Relaxed structures from a DFT study of Cl on O's site in LiTaO3 (R3c)

They can include metastable forms and reference structures, such as a clean host or a free molecule. Learned potentials proposed many of the starting structures, and made any amorphous part.

A periodic cell (ClLi16O47Ta16, charge +1), relaxed in r2SCAN:
80
Lattice="5.1374 -8.8982 0 -5.1374 -8.8982 0 -5.1374 -2.9661 -9.201" pbc="T T T"
Li -5.127 -11.861 -9.157
Li -2.628 -16.318 -9.149
Li -2.536 -7.418 -9.137
Ta -5.133 -14.82 -8.485
Ta -7.695 -10.388 -8.488
Ta -2.541 -10.4 -8.473
Ta -5.154 -6.043 -8.54
O -1.495 -11.778 -7.619
O -4.319 -4.522 -7.598
O -4.194 -19.539 -7.509
O -4.109 -16.157 -7.542
O -6.761 -15.073 -7.507
O -1.623 -15.038 -7.505
O -4.49 -13.303 -7.52
O -6.678 -11.711 -7.538
O -4.178 -10.599 -7.497
O -7.067 -8.864 -7.501
O -1.904 -8.853 -7.523
O -4.127 -7.283 -7.524
Li -5.071 -17.785 -7.004
Li -7.545 -13.41 -6.862
Li -2.587 -13.357 -6.88
Li -5.12 -8.911 -6.839
Ta 0.138 -12.173 -6.392
Ta -2.588 -16.321 -6.179
Ta -5.149 -11.852 -6.192
Ta -2.553 -7.429 -6.15
O -0.986 -13.249 -5.28
Cl -0.989 -10.35 -5.279
O -3.621 -17.629 -5.213
O -3.225 -14.79 -5.218
O -6.171 -13.179 -5.245
O -3.518 -12.121 -5.218
O -5.767 -10.329 -5.208
O -3.597 -8.722 -5.206
O -6.08 -7.614 -5.204
O -3.213 -5.88 -5.226
O -3.506 -3.177 -5.226
O -0.931 -7.56 -5.13
Li -5.143 -14.739 -4.604
Li 2.527 -10.39 -4.58
Li 0.012 -14.849 -4.533
Li -3.006 -10.462 -4.416
Ta -2.565 -13.359 -3.886
Ta -5.181 -8.844 -3.87
Ta -2.553 -4.459 -3.87
Ta 0.058 -8.744 -3.755
O -1.656 -17.979 -2.893
O -1.543 -14.659 -2.927
O -4.203 -13.539 -2.901
O 0.93 -13.539 -2.918
O -1.952 -11.804 -2.936
O -4.135 -10.174 -2.914
O 1 -10.187 -2.923
O -4.483 -7.34 -2.921
O 0.781 -7.291 -2.852
O -1.532 -5.766 -2.921
O -1.926 -2.904 -2.936
O -1.573 -9.037 -2.81
Li -5.123 -11.817 -2.326
Li -0.002 -11.835 -2.302
Li -2.479 -16.282 -2.183
Li -2.573 -7.393 -2.249
Ta 0.013 -14.798 -1.581
Ta -2.565 -10.384 -1.567
Ta 2.569 -10.39 -1.572
Ta 0.027 -5.912 -1.552
O -3.583 -11.736 -0.661
O -1.015 -16.13 -0.648
O -0.643 -13.286 -0.624
O 1.562 -11.708 -0.626
O -0.929 -10.592 -0.595
O -3.221 -8.85 -0.618
O 1.93 -8.846 -0.618
O -0.987 -7.24 -0.617
O -3.492 -6.138 -0.599
O 1.643 -6.119 -0.565
O -0.705 -4.405 -0.619
O -0.92 -1.702 -0.618
Li -5.162 -8.878 -0.134

A periodic cell (ClLi38O113Ta38, charge +1), relaxed in r2SCAN:
190
Lattice="7.706 10.3812 4.6005 12.8434 -1.483 -4.6005 -5.1374 11.8642 -4.6005" pbc="T T T"
O 8.518 8.807 -7.615
O 6.205 10.461 -7.62
O 8.637 11.595 -7.525
Li 7.768 13.344 -7.009
Li 10.423 8.843 -6.871
Li 5.119 8.883 -6.883
Ta 7.841 10.064 -6.403
Ta 10.277 5.921 -6.175
Ta 2.556 10.372 -6.201
Ta 10.265 14.833 -6.175
O 6.729 8.99 -5.281
Cl 6.732 11.897 -5.278
O 12.208 3.021 -5.219
O 9.283 4.605 -5.207
O 6.801 5.718 -5.222
O 11.923 5.73 -5.216
O 4.504 7.455 -5.221
O 9.63 7.464 -5.234
O 1.561 9.062 -5.222
O 11.84 9.061 -5.227
O 4.196 10.124 -5.23
O -0.922 10.185 -5.209
O 9.345 10.168 -5.249
O 1.946 11.915 -5.214
O 12.185 11.914 -5.211
O 4.117 13.531 -5.212
O 9.221 13.524 -5.209
O 11.909 14.61 -5.221
O 9.627 16.368 -5.216
O 11.842 17.956 -5.221
O 6.785 14.696 -5.138
Li 10.283 2.954 -4.553
Li 12.854 7.42 -4.566
Li 0.003 11.865 -4.565
Li 10.228 11.866 -4.58
Li 12.801 16.294 -4.571
Li 7.715 16.394 -4.555
Li 2.588 7.436 -4.548
Li 7.719 7.379 -4.533
Li 4.709 11.782 -4.435
Ta 15.387 17.65 -3.983
Ta 10.303 -0.016 -3.884
Ta 7.719 4.442 -3.864
Ta 12.843 4.462 -3.877
Ta 0.021 8.924 -3.86
Ta 5.149 8.885 -3.884
Ta 10.276 8.895 -3.873
Ta -2.556 13.329 -3.887
Ta 12.844 13.342 -3.871
Ta 2.523 13.377 -3.89
Ta 10.277 17.797 -3.877
Ta 7.77 13.527 -3.747
O 8.667 -0.218 -2.905
O 5.788 1.534 -2.917
O 10.933 1.537 -2.934
O 3.572 3.127 -2.918
O 8.723 3.133 -2.901
O 13.853 3.132 -2.928
O 6.061 4.245 -2.918
O 11.207 4.241 -2.906
O 3.229 5.984 -2.908
O 8.357 5.984 -2.918
O 13.491 5.99 -2.922
O 1.017 7.59 -2.914
O 6.154 7.576 -2.925
O 11.276 7.582 -2.923
O -1.628 8.676 -2.915
O 3.511 8.69 -2.92
O 8.624 8.7 -2.93
O 13.766 8.701 -2.925
O 5.753 10.443 -2.927
O 10.903 10.442 -2.932
O 16.062 10.433 -2.915
O 0.665 10.453 -2.916
O -1.547 12.015 -2.927
O 13.851 12.028 -2.912
O 3.568 12.064 -2.919
O 8.706 12.076 -2.92
O 16.341 13.143 -2.909
O 0.904 13.168 -2.912
O 11.201 13.156 -2.912
O -1.951 14.863 -2.905
O 3.236 14.887 -2.929
O 13.496 14.883 -2.93
O 8.478 14.985 -2.858
O 16.42 16.426 -2.947
O 1.007 16.459 -2.935
O 6.173 16.493 -2.908
O 11.295 16.487 -2.921
O 3.495 17.584 -2.926
O 8.634 17.629 -2.904
O 13.791 17.59 -2.933
O 10.923 19.336 -2.932
O 6.125 13.229 -2.818
Li 7.727 1.482 -2.261
Li 0.011 5.944 -2.26
Li 5.149 5.936 -2.259
Li 10.28 5.933 -2.26
Li 15.415 5.933 -2.266
Li 2.59 10.403 -2.279
Li 7.707 10.406 -2.293
Li 12.84 10.387 -2.268
Li -0.027 14.843 -2.254
Li 7.703 19.304 -2.264
Li 15.413 14.808 -2.244
Li 5.15 14.866 -2.241
Li 10.348 14.861 -2.21
Ta 0.011 2.981 -1.585
Ta 5.125 2.974 -1.59
Ta 10.295 2.971 -1.558
Ta 2.578 7.42 -1.569
Ta 7.713 7.42 -1.571
Ta 12.855 7.429 -1.579
Ta 17.984 7.408 -1.583
Ta 0.005 11.877 -1.56
Ta 5.152 11.887 -1.565
Ta 10.28 11.879 -1.575
Ta 15.424 11.859 -1.567
Ta 2.585 16.258 -1.616
Ta 12.865 16.313 -1.574
Ta 5.144 20.747 -1.582
Ta 7.713 16.383 -1.524
O 1.881 17.808 -0.657
O 4.134 19.388 -0.675
O 1.923 0.036 -0.631
O 4.136 1.642 -0.621
O 1.646 2.752 -0.609
O 6.778 2.774 -0.616
O 4.487 4.498 -0.62
O 9.639 4.506 -0.62
O 1.571 6.101 -0.617
O 6.703 6.099 -0.621
O 11.84 6.111 -0.625
O 4.224 7.211 -0.612
O 9.357 7.216 -0.615
O 14.496 7.214 -0.622
O 17.348 8.943 -0.627
O 1.937 8.957 -0.621
O 7.066 8.955 -0.625
O 12.203 8.961 -0.63
O 14.415 10.542 -0.614
O 4.144 10.565 -0.612
O 9.276 10.554 -0.629
O 19.549 10.552 -0.64
O 17.068 11.641 -0.61
O 1.652 11.672 -0.613
O 6.792 11.666 -0.617
O 11.925 11.67 -0.62
O 4.493 13.411 -0.609
O 9.637 13.415 -0.618
O 14.782 13.394 -0.611
O 1.567 14.981 -0.627
O 6.722 15.029 -0.605
O 11.849 14.997 -0.621
O 4.215 16.111 -0.622
O 9.364 16.152 -0.578
O 7.048 17.89 -0.606
O 1.664 20.527 -0.636
Li 2.563 4.448 0.042
Li 7.713 4.469 0.014
Li 5.144 8.905 0.033
Li 10.281 8.906 0.03
Li 15.424 8.9 0.026
Li 7.713 13.361 0.042
Li 12.855 13.355 0.033
Li 5.152 17.792 0.045
Li 2.576 13.349 0.056
Ta 5.136 5.928 0.723
Ta 10.283 5.935 0.723
Ta 2.576 10.386 0.724
Ta 7.714 10.386 0.719
Ta 12.841 10.392 0.718
Ta 5.14 14.834 0.732
Ta 10.282 14.848 0.729
O 3.492 5.717 1.691
O 5.784 7.458 1.676
O 10.934 7.472 1.669
O 3.578 9.061 1.68
O 8.72 9.066 1.671
O 13.851 9.065 1.676
O 6.071 10.172 1.684
O 11.202 10.171 1.68
O 8.357 11.918 1.678
O 6.149 13.512 1.674
O 8.637 14.635 1.685
O 5.794 16.363 1.686
Li 7.714 7.416 2.28
Li 5.147 11.864 2.333
Li 10.275 11.857 2.331
Li 7.686 10.384 4.454

A periodic cell (ClLi16O47Ta16, charge +1), relaxed in HSE06:
80
Lattice="5.1374 -8.8982 0 -5.1374 -8.8982 0 -5.1374 -2.9661 -9.201" pbc="T T T"
Li -2.63 -16.321 -9.16
Li -5.126 -11.864 -9.168
Li -2.533 -7.421 -9.145
Ta -5.134 -14.821 -8.485
Ta -7.701 -10.39 -8.485
Ta -2.538 -10.401 -8.467
Ta -5.157 -6.054 -8.542
O -1.492 -11.763 -7.61
O -4.335 -4.523 -7.594
O -4.185 -19.551 -7.504
O -4.107 -16.142 -7.536
O -6.75 -15.082 -7.506
O -1.612 -15.049 -7.506
O -4.507 -13.307 -7.518
O -6.676 -11.696 -7.534
O -4.166 -10.611 -7.494
O -7.086 -8.869 -7.497
O -1.921 -8.857 -7.518
O -4.125 -7.268 -7.523
Li -5.074 -17.791 -7.015
Li -7.544 -13.415 -6.873
Li -2.59 -13.359 -6.89
Li -5.121 -8.913 -6.85
Ta 0.133 -12.17 -6.384
Ta -2.59 -16.32 -6.177
Ta -5.15 -11.852 -6.192
Ta -2.55 -7.427 -6.149
O -0.986 -13.236 -5.278
Cl -0.988 -10.343 -5.277
O -3.624 -17.611 -5.205
O -3.207 -14.792 -5.215
O -6.171 -13.165 -5.24
O -3.529 -12.13 -5.215
O -5.749 -10.334 -5.207
O -3.6 -8.703 -5.206
O -6.091 -7.627 -5.202
O -3.198 -5.883 -5.225
O -3.518 -3.188 -5.226
O -0.94 -7.566 -5.123
Li -5.14 -14.739 -4.615
Li 2.524 -10.392 -4.59
Li -5.126 -5.953 -4.545
Li -3.009 -10.461 -4.436
Ta -2.564 -13.356 -3.884
Ta -5.178 -8.847 -3.87
Ta -2.555 -4.458 -3.871
Ta 0.058 -8.739 -3.744
O -1.641 -17.991 -2.891
O -1.542 -14.641 -2.922
O 0.942 -13.552 -2.916
O -4.189 -13.548 -2.9
O -1.963 -11.802 -2.936
O -4.129 -10.162 -2.914
O 1.005 -10.167 -2.917
O -4.502 -7.345 -2.918
O -1.531 -5.749 -2.915
O -1.944 -2.907 -2.933
O -1.561 -9.041 -2.805
O 0.769 -7.288 -2.848
Li -5.123 -11.819 -2.338
Li 0.001 -11.838 -2.315
Li -2.575 -7.396 -2.259
Li -2.478 -16.285 -2.194
Ta 0.011 -14.801 -1.58
Ta -2.566 -10.386 -1.566
Ta 2.574 -10.387 -1.568
Ta 0.03 -5.918 -1.552
O -3.583 -11.719 -0.655
O -1.016 -16.117 -0.642
O -0.625 -13.292 -0.62
O 1.561 -11.689 -0.622
O -0.94 -10.604 -0.596
O -3.203 -8.855 -0.615
O 1.946 -8.848 -0.616
O -0.99 -7.223 -0.611
O -3.504 -6.151 -0.597
O 1.632 -6.129 -0.563
O -0.69 -4.408 -0.62
O -0.928 -1.714 -0.616
Li -5.161 -8.881 -0.147

A periodic cell (ClLi16O47Ta16, net moment 1 μB), relaxed in HSE06:
80
Lattice="5.1374 -8.8982 0 -5.1374 -8.8982 0 -5.1374 -2.9661 -9.201" pbc="T T T"
Li -2.598 -16.306 -9.167
Li -5.13 -11.851 -9.178
Li -2.548 -7.449 -9.15
Ta -5.144 -14.819 -8.484
Ta -7.702 -10.394 -8.483
Ta -2.56 -10.406 -8.48
Ta -5.119 -6.007 -8.506
O -1.547 -11.76 -7.633
O -4.315 -4.507 -7.648
O -4.188 -19.535 -7.519
O -4.11 -16.135 -7.534
O -6.752 -15.065 -7.499
O -1.607 -15.048 -7.502
O -4.5 -13.303 -7.528
O -6.681 -11.699 -7.525
O -4.185 -10.607 -7.5
O -7.085 -8.868 -7.495
O -1.922 -8.841 -7.545
O -4.122 -7.281 -7.514
Li -5.085 -17.8 -7.034
Li -2.582 -13.354 -6.896
Li -5.12 -8.915 -6.868
Li -7.618 -13.389 -6.846
Ta 0.081 -12.132 -6.361
Ta -2.587 -16.317 -6.183
Ta -5.147 -11.869 -6.187
Ta -2.549 -7.437 -6.153
Cl -0.998 -10.319 -5.289
O -3.616 -17.614 -5.209
O -3.205 -14.796 -5.213
O -6.119 -13.189 -5.228
O -0.983 -13.25 -5.24
O -3.513 -12.126 -5.225
O -5.748 -10.345 -5.2
O -3.602 -8.711 -5.205
O -6.089 -7.628 -5.202
O -3.195 -5.914 -5.213
O -3.422 -3.25 -5.216
O -0.932 -7.572 -5.133
Li -5.145 -14.756 -4.573
Li 2.501 -10.421 -4.609
Li -5.116 -5.947 -4.548
Li -3.012 -10.458 -4.447
Ta -2.556 -13.357 -3.886
Ta -5.184 -8.85 -3.874
Ta -2.573 -4.419 -3.9
Ta 0.065 -8.739 -3.745
O -1.643 -17.979 -2.892
O -1.548 -14.643 -2.909
O 0.943 -13.56 -2.906
O -4.183 -13.537 -2.906
O -1.954 -11.798 -2.938
O -4.13 -10.162 -2.912
O 1.007 -10.18 -2.935
O -4.502 -7.352 -2.915
O 0.764 -7.281 -2.862
O -1.514 -5.757 -2.922
O -1.922 -2.902 -2.913
O -1.556 -9.039 -2.804
Li -5.124 -11.83 -2.3
Li 0.006 -11.844 -2.323
Li -2.555 -7.378 -2.272
Li 2.634 -7.374 -2.178
Ta 0.015 -14.806 -1.578
Ta -2.565 -10.385 -1.574
Ta 2.58 -10.391 -1.574
Ta -0.005 -5.892 -1.561
O -3.57 -11.728 -0.671
O -1.009 -16.121 -0.641
O -0.624 -13.293 -0.615
O 1.558 -11.685 -0.623
O -0.94 -10.601 -0.597
O -3.199 -8.851 -0.621
O 1.931 -8.845 -0.639
O -0.994 -7.221 -0.608
O -3.502 -6.143 -0.594
O 1.623 -6.13 -0.592
O -0.674 -4.384 -0.625
O -0.931 -1.705 -0.62
Li -5.159 -8.891 -0.097

A periodic cell (ClLi16O47Ta16, charge +1), relaxed in DD-RSH-CAM:
80
Lattice="5.1374 -8.8982 0 -5.1374 -8.8982 0 -5.1374 -2.9661 -9.201" pbc="T T T"
Li -2.631 -16.322 -9.167
Li -5.127 -11.865 -9.175
Li -2.531 -7.422 -9.151
Ta -5.134 -14.823 -8.486
Ta -7.701 -10.391 -8.486
Ta -2.537 -10.402 -8.467
Ta -5.153 -6.053 -8.541
O -1.487 -11.751 -7.612
O -4.353 -4.523 -7.586
O -4.173 -19.566 -7.503
O -4.101 -16.127 -7.534
O -6.738 -15.095 -7.502
O -1.599 -15.064 -7.503
O -4.525 -13.312 -7.515
O -6.669 -11.68 -7.531
O -4.154 -10.627 -7.491
O -7.106 -8.873 -7.494
O -1.936 -8.861 -7.514
O -4.118 -7.255 -7.522
Li -5.072 -17.79 -7.025
Li -7.541 -13.418 -6.882
Li -2.592 -13.361 -6.898
Li -5.12 -8.914 -6.857
Ta 0.128 -12.168 -6.385
Ta -2.59 -16.32 -6.178
Ta -5.149 -11.853 -6.194
Ta -2.549 -7.428 -6.148
O -0.991 -13.227 -5.281
Cl -0.99 -10.34 -5.277
O -3.63 -17.591 -5.199
O -3.19 -14.794 -5.212
O -6.177 -13.15 -5.238
O -3.541 -12.142 -5.211
O -5.73 -10.339 -5.205
O -3.607 -8.687 -5.204
O -6.103 -7.644 -5.198
O -3.182 -5.886 -5.223
O -3.531 -3.204 -5.226
O -0.952 -7.572 -5.115
Li -5.14 -14.735 -4.623
Li 2.52 -10.393 -4.599
Li -5.127 -5.956 -4.551
Li -3.016 -10.463 -4.446
Ta -2.563 -13.354 -3.886
Ta -5.177 -8.849 -3.872
Ta -2.554 -4.459 -3.873
Ta 0.055 -8.735 -3.743
O -1.628 -18.005 -2.887
O -1.536 -14.624 -2.919
O -4.175 -13.561 -2.896
O 0.955 -13.568 -2.912
O -1.978 -11.803 -2.936
O -4.118 -10.149 -2.916
O 1.011 -10.147 -2.913
O -4.521 -7.35 -2.915
O -1.524 -5.732 -2.912
O -1.962 -2.91 -2.932
O -1.548 -9.048 -2.795
O 0.753 -7.29 -2.841
Li -5.122 -11.818 -2.346
Li 0.004 -11.837 -2.324
Li -2.577 -7.395 -2.265
Li -2.476 -16.284 -2.201
Ta 0.011 -14.802 -1.581
Ta -2.564 -10.385 -1.567
Ta 2.576 -10.387 -1.568
Ta 0.031 -5.915 -1.55
O -3.588 -11.702 -0.651
O -1.023 -16.103 -0.642
O -0.607 -13.296 -0.616
O 1.555 -11.672 -0.618
O -0.952 -10.62 -0.592
O -3.188 -8.859 -0.612
O 1.963 -8.85 -0.615
O -0.996 -7.206 -0.608
O -3.516 -6.165 -0.594
O 1.622 -6.141 -0.559
O -0.67 -4.408 -0.613
O -0.938 -1.727 -0.615
Li -5.162 -8.881 -0.159

A periodic cell (ClLi16O47Ta16, net moment 1 μB), relaxed in DD-RSH-CAM:
80
Lattice="5.1374 -8.8982 0 -5.1374 -8.8982 0 -5.1374 -2.9661 -9.201" pbc="T T T"
Li -2.598 -16.306 -9.175
Li -5.132 -11.851 -9.185
Li -2.545 -7.452 -9.156
Ta -5.144 -14.82 -8.484
Ta -7.705 -10.395 -8.483
Ta -2.559 -10.406 -8.484
Ta -5.115 -6.004 -8.503
O -1.548 -11.754 -7.645
O -4.33 -4.508 -7.642
O -4.182 -19.549 -7.523
O -4.103 -16.122 -7.532
O -6.742 -15.078 -7.495
O -1.594 -15.063 -7.497
O -4.517 -13.306 -7.525
O -6.674 -11.682 -7.522
O -4.174 -10.621 -7.499
O -7.103 -8.872 -7.492
O -1.938 -8.847 -7.541
O -4.114 -7.268 -7.513
Li -5.084 -17.801 -7.048
Li -7.617 -13.391 -6.854
Li -2.583 -13.357 -6.905
Li -5.118 -8.916 -6.876
Ta 0.066 -12.122 -6.359
Ta -2.588 -16.317 -6.184
Ta -5.148 -11.87 -6.188
Ta -2.544 -7.436 -6.15
Cl -1 -10.32 -5.289
O -3.621 -17.596 -5.204
O -3.189 -14.798 -5.209
O -6.123 -13.177 -5.224
O -0.991 -13.239 -5.234
O -3.523 -12.137 -5.221
O -5.728 -10.348 -5.199
O -3.607 -8.697 -5.203
O -6.1 -7.644 -5.198
O -3.18 -5.918 -5.21
O -3.426 -3.271 -5.21
O -0.942 -7.575 -5.124
Li -5.145 -14.75 -4.58
Li 2.497 -10.425 -4.618
Li -5.117 -5.948 -4.554
Li -3.019 -10.461 -4.46
Ta -2.554 -13.355 -3.885
Ta -5.183 -8.852 -3.874
Ta -2.573 -4.418 -3.903
Ta 0.064 -8.736 -3.746
O -1.63 -17.995 -2.889
O -1.541 -14.625 -2.903
O 0.957 -13.575 -2.9
O -4.171 -13.548 -2.902
O -1.968 -11.796 -2.937
O -4.116 -10.151 -2.918
O 1.013 -10.161 -2.931
O -4.52 -7.353 -2.915
O 0.751 -7.284 -2.857
O -1.507 -5.743 -2.92
O -1.941 -2.905 -2.909
O -1.542 -9.043 -2.792
Li -5.124 -11.829 -2.308
Li 0.01 -11.843 -2.33
Li -2.556 -7.377 -2.279
Li -2.502 -16.272 -2.186
Ta 0.016 -14.807 -1.578
Ta -2.564 -10.385 -1.573
Ta 2.583 -10.39 -1.573
Ta -0.004 -5.888 -1.563
O -3.577 -11.712 -0.668
O -1.017 -16.107 -0.642
O -0.606 -13.296 -0.61
O 1.553 -11.667 -0.618
O -0.95 -10.616 -0.593
O -3.183 -8.856 -0.618
O 1.942 -8.844 -0.643
O -1 -7.202 -0.605
O -3.511 -6.157 -0.592
O 1.614 -6.14 -0.589
O -0.654 -4.385 -0.618
O -0.94 -1.717 -0.618
Li -5.16 -8.893 -0.109
